Relaxed structures from a DFT study of interstitial Na in Si2ON2 (Cmc21)

They can include metastable forms and reference structures, such as a clean host or a free molecule. Learned potentials proposed many of the starting structures, and made any amorphous part.

A periodic cell (N32NaO16Si32, charge +1), relaxed in HSE06:
81
Lattice="8.8846 -5.5009 0 -8.8846 -5.5009 0 0 -5.5009 -9.712" pbc="T T T"
Na 0.003 -13.06 -9.605
O 0.002 -15.326 -9.51
O -4.469 -12.594 -9.464
O 4.475 -12.594 -9.461
O 0.002 -9.907 -9.48
N -2.462 -14.418 -8.957
N 2.466 -14.417 -8.959
N -6.954 -11.69 -8.953
N -1.948 -11.698 -8.973
N 1.953 -11.698 -8.973
N 6.96 -11.691 -8.952
N -2.482 -8.934 -8.954
N 2.488 -8.933 -8.955
Si -1.59 -11.82 -7.278
Si 1.595 -11.82 -7.279
Si -6.015 -9.079 -7.283
Si -2.87 -9.073 -7.283
Si 2.875 -9.073 -7.284
Si 6.019 -9.08 -7.281
Si -1.563 -6.331 -7.273
Si 1.569 -6.33 -7.274
O 0.003 -12.179 -7.159
O -4.443 -9.405 -7.066
O 4.447 -9.405 -7.065
O 0.003 -6.66 -7.026
N -2.495 -13.069 -6.529
N 2.501 -13.069 -6.529
N -6.942 -10.317 -6.531
N -1.944 -10.318 -6.53
N 1.947 -10.316 -6.53
N 6.947 -10.318 -6.53
N -2.497 -7.569 -6.529
N 2.502 -7.567 -6.529
Si -1.569 -10.171 -4.854
Si 1.572 -10.17 -4.855
Si -6.001 -7.419 -4.856
Si -2.866 -7.421 -4.857
Si 2.872 -7.421 -4.857
Si 6.007 -7.421 -4.855
Si -1.564 -4.665 -4.857
Si 1.57 -4.665 -4.857
O 0.002 -9.849 -4.615
O -4.433 -7.089 -4.607
O 4.439 -7.091 -4.607
O 0.003 -4.337 -4.603
N -1.946 -11.682 -4.108
N 1.949 -11.682 -4.108
N -6.378 -8.931 -4.108
N -2.491 -8.93 -4.1
N 2.495 -8.928 -4.101
N 6.384 -8.932 -4.106
N -1.928 -6.183 -4.105
N 1.935 -6.183 -4.105
Si -2.87 -9.082 -2.433
Si 2.874 -9.082 -2.435
Si -7.315 -6.332 -2.44
Si -1.577 -6.318 -2.437
Si 1.584 -6.317 -2.437
Si 7.318 -6.333 -2.439
Si -2.874 -3.573 -2.436
Si 2.879 -3.571 -2.437
O 0.002 -12.145 -2.184
O -4.438 -9.384 -2.171
O 4.442 -9.388 -2.174
O 0.004 -6.649 -2.116
N -1.955 -10.329 -1.676
N 1.957 -10.328 -1.677
N -6.398 -7.572 -1.676
N -2.469 -7.578 -1.662
N 2.477 -7.577 -1.662
N 6.401 -7.574 -1.676
N -1.956 -4.819 -1.678
N 1.961 -4.817 -1.679
Si -2.918 -7.424 -0.007
Si 2.924 -7.423 -0.007
Si -7.294 -4.697 -0.01
Si -1.58 -4.668 -0.011
Si 1.585 -4.668 -0.011
Si 7.298 -4.698 -0.009
Si -2.842 -1.928 -0.005
Si 2.847 -1.928 -0.006

A periodic cell (N32NaO16Si32, net moment 1 μB), relaxed in HSE06:
81
Lattice="8.8846 -5.5009 0 -8.8846 -5.5009 0 0 -5.5009 -9.712" pbc="T T T"
O 0.033 -9.832 -9.605
O 0.021 -15.368 -9.469
O -4.414 -12.611 -9.462
O 4.473 -12.632 -9.498
N -2.457 -14.438 -8.956
N 2.504 -14.419 -8.976
N -6.899 -11.67 -8.966
N -1.921 -11.687 -8.967
N 1.981 -11.664 -8.983
N 6.96 -11.682 -8.978
N -2.459 -8.939 -8.972
N 2.507 -8.923 -8.958
Si -1.555 -11.836 -7.292
Si 1.593 -11.82 -7.309
Si -6.006 -9.069 -7.305
Si -2.851 -9.088 -7.3
Si 2.896 -9.081 -7.295
Si 6.044 -9.096 -7.295
Si -1.542 -6.345 -7.307
Si 1.602 -6.328 -7.301
O 0.021 -12.138 -7.072
O -4.431 -9.387 -7.075
O 4.469 -9.409 -7.052
O 0.032 -6.659 -7.07
N -2.462 -13.09 -6.536
N 2.49 -13.071 -6.55
N -6.93 -10.315 -6.548
N -1.946 -10.337 -6.538
N 1.962 -10.317 -6.542
N 6.97 -10.34 -6.536
N -2.444 -7.595 -6.544
N 2.53 -7.567 -6.545
Si -1.579 -10.171 -4.861
Si 1.576 -10.174 -4.871
Si -5.984 -7.419 -4.881
Si -2.872 -7.445 -4.878
Si 2.894 -7.429 -4.874
Si 6.044 -7.436 -4.869
Si -1.558 -4.71 -4.867
Si 1.619 -4.672 -4.872
O -4.424 -7.012 -4.766
O 0.001 -9.86 -4.63
O 4.471 -7.138 -4.618
O 0.024 -4.368 -4.564
N -1.929 -11.693 -4.114
N 1.976 -11.678 -4.113
N -2.55 -8.962 -4.116
N -6.352 -8.93 -4.124
N 2.495 -8.928 -4.115
N 6.432 -8.945 -4.102
N -1.93 -6.213 -4.112
N 1.985 -6.181 -4.125
Si 3.167 -3.533 -2.462
Si -3.014 -9.082 -2.424
Si 2.863 -9.062 -2.445
Si -1.565 -6.367 -2.44
Si -7.254 -6.317 -2.438
Si 1.617 -6.29 -2.448
Si 7.329 -6.286 -2.443
Si -2.885 -3.585 -2.443
Na 0.084 -3.434 -2.355
O 0.033 -12.178 -2.234
O 4.438 -9.39 -2.198
O 0.03 -6.59 -2.209
O 4.5 -4.268 -1.76
N -1.882 -10.286 -1.715
N 1.954 -10.307 -1.683
N -6.382 -7.578 -1.662
N -2.479 -7.585 -1.667
N 2.512 -7.552 -1.691
N 6.454 -7.589 -1.689
N -1.926 -4.82 -1.701
N 1.979 -4.756 -1.742
Si 1.638 -4.662 -0.053
Si -2.846 -7.438 -0.005
Si 2.894 -7.416 -0.021
Si -7.295 -4.667 -0.007
Si -1.556 -4.689 -0.012
Si 7.334 -4.667 -0.037
Si -2.837 -1.926 -0.016
Si 2.897 -1.92 -0.005

A periodic cell (N32NaO16Si32, charge -1), relaxed in HSE06:
81
Lattice="8.8846 -5.5009 0 -8.8846 -5.5009 0 0 -5.5009 -9.712" pbc="T T T"
Si -2.845 -12.99 -9.692
Si 2.814 -7.489 -9.692
O 0.005 -15.396 -9.537
O -4.457 -12.66 -9.54
O 4.427 -12.628 -9.548
O -0.035 -9.895 -9.537
N 2.49 -14.459 -8.975
N -6.934 -11.705 -8.951
N -1.98 -11.706 -8.953
N 1.925 -11.706 -8.959
N 6.928 -11.706 -8.961
N -2.521 -8.957 -8.975
N -2.482 -14.479 -8.942
N 2.451 -8.977 -8.943
Si 1.584 -11.89 -7.263
Si -1.58 -11.839 -7.281
Si -6.026 -9.074 -7.279
Si -2.89 -9.074 -7.28
Si 2.842 -9.114 -7.277
Si 6.01 -9.115 -7.276
Si -1.615 -6.389 -7.265
Si 1.549 -6.339 -7.28
O -0.012 -12.167 -7.063
O -4.458 -9.472 -7.102
O 4.426 -9.409 -7.062
O -0.019 -6.666 -7.064
N -2.509 -13.093 -6.545
N 2.497 -13.101 -6.523
N 1.931 -10.352 -6.534
N 6.921 -10.353 -6.533
N -6.959 -10.334 -6.546
N -1.955 -10.333 -6.546
N -2.527 -7.601 -6.523
N 2.478 -7.592 -6.543
Si -1.605 -10.157 -4.869
Si 1.575 -10.238 -4.86
Si 2.846 -7.431 -4.875
Si 6.008 -7.432 -4.876
Si -1.607 -4.737 -4.859
Si 1.574 -4.657 -4.869
Si -5.628 -7.433 -4.806
Si -3.289 -7.435 -4.808
O -0.007 -9.935 -4.606
O 4.427 -7.154 -4.634
O -0.024 -4.439 -4.607
N -1.98 -11.687 -4.122
N 2.081 -11.701 -4.122
N -6.345 -8.962 -4.129
N -2.574 -8.965 -4.129
N 2.447 -8.933 -4.12
N 6.407 -8.933 -4.118
N -2.116 -6.201 -4.123
N 1.951 -6.185 -4.12
O -4.46 -7.341 -3.45
Si -2.944 -9.083 -2.462
Si 2.818 -9.049 -2.46
Si -7.293 -6.371 -2.493
Si -1.624 -6.371 -2.495
Si 1.545 -6.311 -2.461
Si 7.308 -6.311 -2.462
Si 2.913 -3.581 -2.462
Si -2.849 -3.549 -2.459
O 0.008 -12.113 -2.273
O -0.04 -6.613 -2.275
O 4.427 -9.307 -2.242
O 4.426 -4.035 -2.041
Na -4.455 -5.973 -1.82
N 2.032 -10.378 -1.678
N -1.962 -10.323 -1.696
N 2.418 -7.581 -1.676
N 6.436 -7.581 -1.678
N -2.062 -4.878 -1.677
N 1.931 -4.822 -1.696
N -6.456 -7.614 -1.638
N -2.461 -7.614 -1.639
Si 2.841 -7.44 -0.008
Si -7.3 -4.703 -0.015
Si -1.615 -4.702 -0.014
Si 1.548 -4.713 -0.027
Si 7.306 -4.713 -0.027
Si -2.872 -1.939 -0.01

A periodic cell (N32NaO16Si32, charge -2, net moment 1 μB), relaxed in HSE06:
81
Lattice="8.8846 -5.5009 0 -8.8846 -5.5009 0 0 -5.5009 -9.712" pbc="T T T"
O 0.04 -9.901 -9.677
O 0.004 -15.41 -9.552
O 4.468 -12.682 -9.495
O -4.408 -12.309 -9.278
N 2.478 -14.462 -8.966
N -6.887 -11.748 -9.002
N -1.912 -11.745 -9.037
N 6.945 -11.681 -9.007
N -2.429 -8.957 -9.011
N -2.429 -14.417 -8.949
N 1.994 -11.702 -8.95
N 2.347 -8.903 -8.854
Si -1.565 -11.857 -7.368
Si 1.595 -11.86 -7.285
Si -6.002 -9.103 -7.3
Si -2.83 -9.088 -7.34
Si 2.864 -9.096 -7.272
Si 6.04 -9.088 -7.317
Si 1.632 -6.365 -7.349
Si -1.526 -6.331 -7.345
O 0.011 -12.157 -7.085
O -4.41 -9.372 -7.108
O 4.46 -9.407 -7.075
O 0.041 -6.643 -7.091
N -2.469 -13.085 -6.553
N -1.927 -10.347 -6.595
N 6.985 -10.329 -6.556
N -2.435 -7.58 -6.601
N 2.475 -13.117 -6.526
N -6.883 -10.366 -6.538
N 1.98 -10.364 -6.512
N 2.507 -7.594 -6.506
Si -1.591 -10.168 -4.909
Si 1.573 -10.21 -4.859
Si 2.883 -7.452 -4.854
Si -2.855 -7.425 -4.927
Si 6.047 -7.442 -4.892
Si -1.504 -4.707 -4.889
Si -5.968 -7.456 -4.848
O -4.411 -6.974 -4.827
Si 1.698 -4.673 -4.849
O -0.004 -9.885 -4.655
O 4.47 -7.206 -4.621
O 0.077 -4.36 -4.585
N -2.525 -8.934 -4.207
N -1.963 -11.677 -4.147
N 1.96 -11.707 -4.108
N -6.275 -8.954 -4.092
N 2.474 -8.951 -4.102
N 6.47 -8.945 -4.129
N -1.89 -6.21 -4.149
N 2.012 -6.193 -4.098
Si -3.24 -9.077 -2.568
Si -1.552 -6.392 -2.459
Si 7.245 -6.246 -2.46
Si -2.868 -3.596 -2.474
Si 2.861 -9.093 -2.439
Si -7.295 -6.332 -2.432
Si 1.672 -6.28 -2.416
O -0.041 -12.101 -2.261
O 4.449 -9.413 -2.25
Si 3.415 -3.528 -2.347
Na 0.239 -3.411 -2.315
O 0.062 -6.549 -2.222
N -2.07 -10.281 -1.716
N 1.953 -10.323 -1.69
N -6.467 -7.592 -1.704
N -2.502 -7.593 -1.737
N 2.513 -7.592 -1.675
N 6.421 -7.591 -1.718
N -1.915 -4.825 -1.744
N 2.133 -4.808 -1.671
O 4.23 -3.306 -0.755
Si -3.004 -7.5 -0.092
Si -1.554 -4.747 -0.052
Si 7.291 -4.651 -0.078
Si 3.084 -2.088 -0.092
Si 2.88 -7.461 -0.003
Si -7.293 -4.753 -0.004
Si 1.666 -4.686 -0.02
Si -2.836 -1.943 -0.038

A periodic cell (N32NaO16Si32, charge -3), relaxed in HSE06:
81
Lattice="8.8846 -5.5009 0 -8.8846 -5.5009 0 0 -5.5009 -9.712" pbc="T T T"
Si -7.309 -10.163 -9.682
Si -1.618 -10.14 -9.694
Si 1.559 -10.117 -9.704
Si 2.848 -7.364 -9.675
O -0.022 -15.383 -9.501
O -4.442 -12.592 -9.474
O 4.382 -12.596 -9.51
O -0.035 -9.829 -9.472
N -2.464 -14.366 -8.959
N 2.448 -14.347 -8.987
N 6.771 -11.586 -8.995
N -2.521 -8.87 -8.952
N -6.917 -11.637 -8.924
N -1.987 -11.638 -8.922
N 1.929 -11.622 -8.946
N 2.491 -8.893 -8.934
O -0.102 -6.969 -7.653
Si -1.56 -6.329 -7.36
Si -1.597 -11.802 -7.275
Si 1.573 -11.764 -7.282
Si 6.097 -9.115 -7.273
Si -6.068 -8.985 -7.312
Si -2.892 -9.012 -7.292
Si 2.914 -9.038 -7.279
Si 1.383 -6.35 -7.191
O 4.495 -9.395 -7.058
O -0.013 -12.037 -7.031
O -4.47 -9.32 -7.03
N -6.905 -10.265 -6.652
N -2.443 -13.085 -6.514
N 2.463 -12.997 -6.528
N -2.029 -10.301 -6.518
N 1.964 -10.269 -6.521
N 7.054 -10.333 -6.547
N 2.523 -7.557 -6.528
N -2.512 -7.529 -6.543
Si 0.986 -5.195 -5.274
Si -1.605 -10.131 -4.86
Si 1.558 -10.136 -4.859
Si -2.912 -7.346 -4.88
Na -4.756 -10.314 -4.788
Si 6.092 -7.495 -4.841
Si -6.08 -7.42 -4.822
Si 2.842 -7.423 -4.85
Si -1.17 -4.74 -4.758
O -0.034 -9.806 -4.659
O -4.486 -7.03 -4.691
O 4.483 -7.166 -4.641
N -1.985 -11.643 -4.105
N 1.914 -11.622 -4.089
N -2.594 -8.92 -4.141
N 2.458 -8.911 -4.095
N 6.598 -8.941 -4.074
N -6.418 -8.847 -4.065
N -1.957 -6.2 -4.122
N 2.011 -6.131 -4.109
O -0.159 -5.064 -3.119
Si -1.361 -6.191 -2.479
Si 1.32 -6.131 -2.514
Si 2.797 -3.504 -2.451
Si -2.9 -8.971 -2.424
Si 2.836 -8.967 -2.416
Si -7.309 -6.263 -2.409
Si 7.287 -6.275 -2.427
Si -2.842 -3.576 -2.442
O 4.434 -9.292 -2.297
O -0.019 -12.052 -2.194
O -4.472 -9.346 -2.22
O 0.003 -6.98 -1.915
N -1.987 -10.259 -1.703
N 1.967 -10.259 -1.654
N -2.497 -7.486 -1.705
N 6.384 -7.537 -1.685
N 2.471 -7.445 -1.738
N -6.425 -7.506 -1.629
N -2.104 -4.838 -1.576
N 1.971 -4.766 -1.617
Si 2.795 -7.351 -0.08
Si -2.866 -7.372 -0.043
Si 7.279 -4.625 -0.026
Si -2.931 -1.874 -0.028

A periodic cell (N32NaO16Si32, net moment 1 μB), relaxed in HSE06:
81
Lattice="8.8846 -5.5009 0 -8.8846 -5.5009 0 0 -5.5009 -9.712" pbc="T T T"
Si -2.884 -12.888 -9.664
Si -1.576 -10.203 -9.66
Si 7.277 -10.178 -9.697
Na 0.002 -13.053 -9.605
O -0.008 -15.326 -9.514
O -4.462 -12.578 -9.48
O 4.493 -12.628 -9.484
O 0.023 -9.916 -9.49
N 2.443 -14.396 -8.981
N -6.96 -11.678 -8.963
N 2.045 -11.657 -9.008
N 2.489 -8.912 -8.97
N -2.486 -14.414 -8.929
N -1.928 -11.695 -8.884
N 6.948 -11.674 -8.937
N -2.459 -8.915 -8.95
O 0.103 -12.41 -7.438
Si 1.622 -11.855 -7.332
Si -6.036 -9.069 -7.305
Si 2.848 -9.085 -7.296
Si 5.995 -9.065 -7.254
Si -2.906 -9.039 -7.298
Si -1.592 -6.314 -7.258
Si 1.551 -6.326 -7.286
Si -1.442 -11.818 -7.073
O -4.474 -9.407 -7.13
O 4.415 -9.43 -7.06
O -0.017 -6.647 -7.032
N 1.891 -10.333 -6.562
N -1.992 -10.238 -6.552
N -2.529 -13.077 -6.5
N 2.562 -13.052 -6.539
N -6.964 -10.307 -6.547
N 6.931 -10.307 -6.509
N 2.476 -7.575 -6.542
N -2.551 -7.53 -6.529
Si -1.534 -10.25 -4.908
Si 1.543 -10.192 -4.873
Si -5.979 -7.42 -4.862
Si 2.852 -7.438 -4.871
Si 1.562 -4.662 -4.869
Si -2.844 -7.448 -4.836
Si 5.994 -7.429 -4.834
Si -1.579 -4.663 -4.838
O -4.417 -7.114 -4.56
O 4.412 -7.128 -4.601
O -0.003 -4.337 -4.602
O 0.005 -9.825 -4.546
N 1.959 -11.689 -4.12
N 2.491 -8.952 -4.125
N -6.376 -8.934 -4.125
N -2.444 -8.946 -4.096
N 6.38 -8.939 -4.071
N -1.922 -6.186 -4.085
N 1.919 -6.187 -4.126
N -2.049 -11.666 -4.042
Si 2.876 -9.088 -2.458
Si -7.322 -6.328 -2.455
Si 1.591 -6.311 -2.453
Si 2.889 -3.561 -2.454
Si -2.844 -9.077 -2.437
Si -1.578 -6.321 -2.411
Si 7.292 -6.319 -2.421
Si -2.86 -3.588 -2.402
O -0.009 -12.122 -2.207
O -4.428 -9.357 -2.194
O 4.442 -9.387 -2.17
O 0.016 -6.637 -2.117
N 1.952 -10.323 -1.689
N -6.403 -7.566 -1.687
N 2.496 -7.572 -1.696
N 6.424 -7.587 -1.657
N 1.97 -4.808 -1.704
N -1.968 -10.326 -1.642
N -2.448 -7.583 -1.627
N -1.956 -4.834 -1.633
Si 2.941 -7.418 -0.041
Si -7.307 -4.685 -0.024
Si 1.605 -4.656 -0.032
Si -2.816 -1.929 0
Si 2.857 -1.91 -0.017

A periodic cell (N32NaO16Si32, charge -5), relaxed in HSE06:
81
Lattice="8.8846 -5.5009 0 -8.8846 -5.5009 0 0 -5.5009 -9.712" pbc="T T T"
Si -2.965 -13.061 -9.486
O 4.427 -12.718 -9.516
O 0.024 -9.883 -9.508
N -1.854 -14.456 -9.005
N 2.278 -14.45 -8.956
N -6.976 -11.76 -9.011
N 1.996 -11.667 -8.968
N 7.009 -11.69 -9.011
N -2.443 -8.889 -8.969
N 2.568 -8.92 -9.015
N -2.001 -11.627 -8.929
O 0.242 -4.98 -8.035
Si 5.925 -8.846 -7.599
Si 1.327 -6.197 -7.387
Si 1.602 -11.754 -7.303
Si -1.628 -11.727 -7.28
Si -6.067 -9.1 -7.329
Si -2.872 -8.973 -7.315
Si 2.896 -8.989 -7.315
Si -1.484 -6.203 -7.327
O -4.464 -9.296 -7.19
O -0.002 -11.997 -7.103
O 4.435 -9.409 -6.999
Na -0.17 -14.231 -6.927
O -0.071 -6.927 -6.802
N 1.968 -10.268 -6.554
N -2.566 -7.471 -6.56
N 2.442 -7.515 -6.575
N -2.333 -13.058 -6.475
N 2.383 -13.091 -6.534
N 6.829 -10.264 -6.549
N -2.014 -10.236 -6.512
N -6.776 -10.373 -6.447
Si 1.548 -10.153 -4.869
Si -2.933 -7.398 -4.885
Si 2.866 -7.434 -4.923
Si 6.067 -7.403 -4.851
Si -1.672 -4.69 -4.904
Si 1.59 -4.722 -4.852
Si -1.619 -10.134 -4.829
Si -6.123 -7.403 -4.841
O -0.027 -4.461 -4.786
O -0.03 -9.771 -4.699
O -4.529 -7.112 -4.663
O 4.455 -7.12 -4.699
N 1.845 -11.662 -4.138
N -1.952 -11.636 -4.113
N -6.442 -8.938 -4.11
N -2.546 -8.889 -4.094
N 2.488 -8.928 -4.108
N 6.384 -8.925 -4.092
N -2.048 -6.165 -4.069
N 1.968 -6.209 -4.079
O -0.066 -2.137 -2.965
Si -7.779 -6.446 -2.461
Si 7.677 -6.434 -2.479
Si 2.81 -9.177 -2.404
Si -2.856 -9.099 -2.373
Si -1.661 -6.366 -2.384
Si 1.554 -6.364 -2.427
Si -2.855 -3.535 -2.417
Si 2.806 -3.543 -2.434
O -4.489 -9.331 -2.21
O 4.437 -9.33 -2.211
O -0.039 -6.61 -2.244
N -1.937 -10.371 -1.739
N 1.91 -10.393 -1.685
N -6.599 -7.602 -1.717
N 2.433 -7.619 -1.669
N 6.452 -7.547 -1.689
N 1.967 -4.864 -1.686
N -1.981 -4.823 -1.663
N -2.488 -7.612 -1.601
Si -1.154 -10.264 -0.167
O -4.492 -6.904 -0.182
Si 2.861 -1.862 -0.126
Si 2.824 -7.502 -0.006
Si -7.687 -4.802 -0.008
Si -1.584 -4.673 -0.002
Si 1.617 -4.651 -0.021
Si -2.824 -1.879 -0.046

A periodic cell (N32NaO16Si32, charge -4, net moment 1 μB), relaxed in HSE06:
81
Lattice="8.8846 -5.5009 0 -8.8846 -5.5009 0 0 -5.5009 -9.712" pbc="T T T"
Si 2.889 -12.944 -9.703
Si -7.232 -10.26 -9.69
O 4.483 -12.634 -9.502
O -0.028 -9.902 -9.452
O 0.079 -15.416 -9.446
O -4.424 -12.217 -9.202
N 2.541 -14.464 -8.953
N -6.884 -11.778 -9.018
N -1.942 -11.801 -9.024
N 6.998 -11.726 -8.986
N -2.505 -9.004 -9.021
N -2.318 -14.437 -8.881
N 1.977 -11.72 -8.924
N 2.373 -8.939 -8.897
Si -1.59 -11.893 -7.365
Si 1.667 -6.369 -7.367
Si 1.577 -11.856 -7.265
Si -6.012 -9.055 -7.257
Si -2.838 -9.119 -7.333
Si 2.866 -9.108 -7.303
Si 6.059 -9.126 -7.296
Si -1.488 -6.375 -7.327
O -0.011 -12.145 -7.063
O 4.464 -9.417 -7.1
O 0.084 -6.636 -7.069
O -4.419 -9.323 -7.047
N -6.875 -10.375 -6.556
N -1.993 -10.402 -6.574
N -2.308 -7.666 -6.602
N -2.46 -13.127 -6.512
N 2.447 -13.085 -6.516
N 6.96 -10.388 -6.531
N 1.938 -10.327 -6.524
N 2.541 -7.6 -6.521
O -4.348 -6.746 -5.338
Si -2.907 -7.41 -4.979
Si 1.502 -10.153 -4.877
Si -1.659 -10.134 -4.893
Si 2.885 -7.452 -4.857
Si 6.062 -7.445 -4.857
Si -1.551 -4.75 -4.869
Si 1.655 -4.726 -4.872
Si -5.853 -7.322 -4.806
O -0.073 -9.77 -4.689
O 4.477 -7.208 -4.605
O 0.031 -4.439 -4.613
N -6.407 -8.938 -4.22
N -2.633 -8.919 -4.213
N -1.945 -11.671 -4.112
N 1.861 -11.632 -4.141
N 6.48 -8.952 -4.099
N 2.474 -8.946 -4.103
N -1.964 -6.227 -4.124
N 1.981 -6.231 -4.102
Si -5.364 -8.322 -2.91
Si -3.298 -9.163 -2.463
Si -1.585 -6.472 -2.455
Na 0.335 -3.404 -2.451
Si 2.875 -9.081 -2.437
Si -7.271 -6.291 -2.447
Si 1.584 -6.326 -2.402
Si 7.296 -6.259 -2.423
Si -2.833 -3.626 -2.441
O 0.002 -6.796 -2.317
O 0.006 -12.157 -2.243
O 4.469 -9.422 -2.248
N -1.91 -10.302 -1.653
N 1.954 -10.294 -1.678
N -2.545 -7.63 -1.721
N 2.533 -7.593 -1.668
N 6.45 -7.612 -1.697
N -6.402 -7.535 -1.694
N -1.868 -4.867 -1.729
N 1.838 -4.9 -1.632
O 4.488 -3.205 -0.564
Si -3.122 -7.615 -0.082
Si 3.159 -2.127 -0.088
Si -1.581 -4.803 -0.012
Si 1.58 -4.72 -0.018
Si 7.378 -4.673 -0.017
Si -2.826 -1.959 -0.019

A periodic cell (N32NaO16Si32, charge +1), relaxed in DD-RSH-CAM:
81
Lattice="8.8846 -5.5009 0 -8.8846 -5.5009 0 0 -5.5009 -9.712" pbc="T T T"
Na 0.003 -13.069 -9.6
O 0.003 -15.373 -9.543
O -4.467 -12.673 -9.507
O 4.471 -12.673 -9.505
O 0.003 -9.986 -9.522
N -1.975 -11.693 -8.959
N 1.979 -11.692 -8.958
N -2.428 -14.409 -8.943
N 2.432 -14.409 -8.943
N -6.915 -11.677 -8.94
N 6.92 -11.677 -8.941
N -2.443 -8.926 -8.941
N 2.448 -8.925 -8.942
Si -1.594 -11.813 -7.275
Si 1.597 -11.813 -7.275
Si -6.02 -9.069 -7.278
Si -2.862 -9.065 -7.282
Si 2.867 -9.064 -7.283
Si 6.025 -9.07 -7.278
Si -1.572 -6.32 -7.274
Si 1.577 -6.32 -7.273
O 0.002 -12.112 -7.188
O -4.441 -9.327 -7.106
O 4.446 -9.328 -7.106
O 0.002 -6.577 -7.07
N -2.458 -13.077 -6.514
N 2.463 -13.076 -6.513
N -6.904 -10.325 -6.516
N -1.978 -10.327 -6.516
N 1.982 -10.326 -6.517
N 6.909 -10.326 -6.515
N -2.459 -7.578 -6.515
N 2.464 -7.577 -6.515
Si -1.575 -10.181 -4.851
Si 1.58 -10.181 -4.852
Si -6.01 -7.429 -4.85
Si -2.86 -7.431 -4.854
Si 2.865 -7.43 -4.854
Si 6.015 -7.429 -4.851
Si -1.572 -4.675 -4.853
Si 1.578 -4.675 -4.854
O 0.003 -9.929 -4.658
O -4.435 -7.167 -4.649
O 4.44 -7.169 -4.649
O 0.003 -4.414 -4.644
N -1.981 -11.674 -4.09
N 1.985 -11.673 -4.09
N -6.415 -8.923 -4.09
N -2.454 -8.921 -4.085
N 2.458 -8.921 -4.086
N 6.42 -8.924 -4.089
N -1.965 -6.176 -4.088
N 1.97 -6.175 -4.087
Si -2.862 -9.074 -2.43
Si 2.867 -9.073 -2.43
Si -7.307 -6.321 -2.432
Si -1.581 -6.31 -2.431
Si 1.587 -6.31 -2.431
Si 7.311 -6.321 -2.433
Si -2.866 -3.563 -2.43
Si 2.872 -3.563 -2.43
O 0.002 -12.065 -2.224
O -4.437 -9.307 -2.213
O 4.442 -9.309 -2.215
O 0.003 -6.588 -2.146
N -1.99 -10.335 -1.658
N 1.993 -10.333 -1.66
N -6.436 -7.581 -1.659
N 6.44 -7.582 -1.659
N -1.992 -4.829 -1.662
N 1.997 -4.828 -1.663
N -2.434 -7.586 -1.645
N 2.44 -7.585 -1.645
Si -2.908 -7.432 -0.003
Si 2.912 -7.432 -0.002
Si -7.292 -4.701 -0.006
Si -1.585 -4.678 -0.006
Si 1.591 -4.678 -0.007
Si 7.298 -4.701 -0.005
Si -2.836 -1.937 -0.001
Si 2.841 -1.936 -0.001

A periodic cell (N32NaO16Si32, net moment 1 μB), relaxed in DD-RSH-CAM:
81
Lattice="8.8846 -5.5009 0 -8.8846 -5.5009 0 0 -5.5009 -9.712" pbc="T T T"
Si 2.893 -12.923 -9.707
Si -7.276 -10.168 -9.681
Si 2.86 -7.442 -9.696
O -4.431 -12.697 -9.564
O 0.035 -9.911 -9.627
O 0.029 -15.427 -9.476
O 4.479 -12.682 -9.529
N -2.44 -14.441 -8.956
N -1.965 -11.692 -8.966
N 6.944 -11.693 -8.969
N -2.433 -8.945 -8.969
N 2.48 -14.403 -8.928
N -6.851 -11.658 -8.93
N 2.024 -11.66 -8.939
N 2.47 -8.926 -8.921
Si -1.554 -11.836 -7.301
Si 1.614 -11.831 -7.266
Si -2.843 -9.087 -7.304
Si 2.883 -9.084 -7.273
Si 6.037 -9.089 -7.298
Si -6.007 -9.039 -7.254
Si -1.529 -6.343 -7.309
Si 1.619 -6.324 -7.289
O 0.022 -12.076 -7.113
O -4.421 -9.315 -7.093
O 4.464 -9.342 -7.083
O 0.044 -6.581 -7.097
N -2.432 -13.099 -6.53
N 2.46 -13.079 -6.467
N -1.979 -10.355 -6.533
N 6.923 -10.355 -6.537
N -6.892 -10.334 -6.534
N 1.996 -10.33 -6.506
N -2.359 -7.623 -6.548
N 2.488 -7.586 -6.517
Si -1.575 -10.191 -4.875
Si -2.828 -7.445 -4.906
Si 2.873 -7.45 -4.857
Si 6.027 -7.446 -4.875
O -4.372 -7.085 -4.907
Si -1.586 -4.714 -4.877
Si 1.571 -4.727 -4.89
Si 1.585 -10.197 -4.849
Si -5.939 -7.451 -4.756
O 0 -9.945 -4.661
O 4.455 -7.208 -4.655
O -0.012 -4.436 -4.61
N -1.992 -11.681 -4.105
N 2.012 -11.662 -4.063
N -6.478 -8.975 -4.133
N -2.464 -8.934 -4.106
N 2.452 -8.927 -4.082
N 6.446 -8.938 -4.094
N -1.954 -6.201 -4.105
N 1.989 -6.197 -4.106
Si 7.311 -6.302 -2.452
Si 3.058 -3.396 -2.535
Si -2.832 -9.08 -2.431
Si 2.852 -9.052 -2.424
Si -7.278 -6.288 -2.412
Si -1.541 -6.335 -2.449
Si 1.641 -6.267 -2.427
Si -2.891 -3.58 -2.444
Na 0.113 -3.425 -2.358
O 0.007 -12.123 -2.29
O 4.432 -9.335 -2.226
O 0.044 -6.507 -2.232
O -4.357 -9.476 -2.11
N -1.901 -10.321 -1.676
N -2.41 -7.587 -1.673
N 2.482 -7.556 -1.658
N 6.471 -7.6 -1.68
N -1.951 -4.819 -1.694
N 2.044 -4.755 -1.708
N 1.975 -10.301 -1.64
N -6.557 -7.598 -1.584
Si -2.853 -7.454 -0.02
Si -1.554 -4.705 -0.013
Si 1.647 -4.679 -0.036
Si 7.346 -4.689 -0.006
Si -2.834 -1.945 -0.013
